Relaxed structures: MgScAlO4

One point defect at a time was put into strained MgScAlO4: Mg vacancy; Mg interstitial; Sc interstitial. The perfect cell has 28 atoms. Its lattice was held, and the atoms relaxed.

MgScAlO4 (R3m), under +0.5% of biaxial strain in the (0001) plane (on the ordered crystal's own axes), relaxed in PBE (VASP):
{"group": "R3m", "cell": {"a": 3.286, "c": 24.961}, "sites": [["Al", "3a", 0, 0, 0.7868], ["Mg", "3a", 0, 0, 0.2168], ["O", "3a", 0, 0, 0.121], ["O", "3a", 0, 0, 0.2968], ["O", "3a", 0, 0, 0.7122], ["O", "3a", 0, 0, 0.8621], ["Sc", "3a", 0, 0, 0.0044]]}

A neutral Mg vacancy in MgScAlO4 (R3m), under +0.5% of biaxial strain in the (0001) plane (on the ordered crystal's own axes), 28-atom cell, spin-polarized, relaxed in PBE (VASP):
{"group": "R3m", "cell": {"a": 6.571, "c": 24.961}, "sites": [["Al", "3a", 0, 0, 0.7857], ["Al", "9b", 0.0002, 0.5001, 0.7866], ["Mg", "9b", 0.1699, 0.3397, 0.5519], ["O", "3a", 0, 0, 0.1229], ["O", "3a", 0, 0, 0.3034], ["O", "3a", 0, 0, 0.7119], ["O", "3a", 0, 0, 0.861], ["O", "9b", 0.009, 0.5045, 0.7131], ["O", "9b", 0.1669, 0.3337, 0.6306], ["O", "9b", 0.1675, 0.335, 0.4522], ["O", "9b", 0.1782, 0.3564, 0.1933], ["Sc", "3a", 0, 0, 0.0037], ["Sc", "9b", 0.0022, 0.5011, 0.0042]]}

A neutral Mg interstitial in MgScAlO4 (R3m), under +0.5% of biaxial strain in the (0001) plane (on the ordered crystal's own axes), 28-atom cell, relaxed in PBE (VASP):
{"group": "R3m", "cell": {"a": 6.571, "c": 24.961}, "sites": [["Al", "3a", 0, 0, 0.7807], ["Al", "9b", 0.0059, 0.5029, 0.7859], ["Mg", "3a", 0, 0, 0.2177], ["Mg", "3a", 0, 0, 0.6203], ["Mg", "9b", 0.1728, 0.3456, 0.5446], ["O", "3a", 0, 0, 0.1289], ["O", "3a", 0, 0, 0.2976], ["O", "3a", 0, 0, 0.7074], ["O", "3a", 0, 0, 0.8553], ["O", "9b", 0.0007, 0.5004, 0.2908], ["O", "9b", 0.0459, 0.523, 0.7135], ["O", "9b", 0.1676, 0.3351, 0.4495], ["O", "9b", 0.1716, 0.3432, 0.1944], ["Sc", "3a", 0, 0, 0.9942], ["Sc", "9b", 0.0434, 0.5217, 0.0178]]}

A neutral Sc interstitial in MgScAlO4 (R3m), under +0.5% of biaxial strain in the (0001) plane (on the ordered crystal's own axes), 28-atom cell, spin-polarized, relaxed in PBE (VASP):
{"group": "R3m", "cell": {"a": 6.571, "c": 24.961}, "sites": [["Al", "3a", 0, 0, 0.7792], ["Al", "9b", 0.0062, 0.5031, 0.787], ["Mg", "3a", 0, 0, 0.2188], ["Mg", "9b", 0.1775, 0.355, 0.5431], ["O", "3a", 0, 0, 0.1311], ["O", "3a", 0, 0, 0.2981], ["O", "3a", 0, 0, 0.7059], ["O", "3a", 0, 0, 0.8531], ["O", "9b", 0.0011, 0.5005, 0.117], ["O", "9b", 0.0398, 0.5199, 0.7146], ["O", "9b", 0.1728, 0.3456, 0.6241], ["O", "9b", 0.1739, 0.3477, 0.1972], ["Sc", "3a", 0, 0, 0.6113], ["Sc", "3a", 0, 0, 0.9968], ["Sc", "9b", 0.0376, 0.5188, 0.016]]}
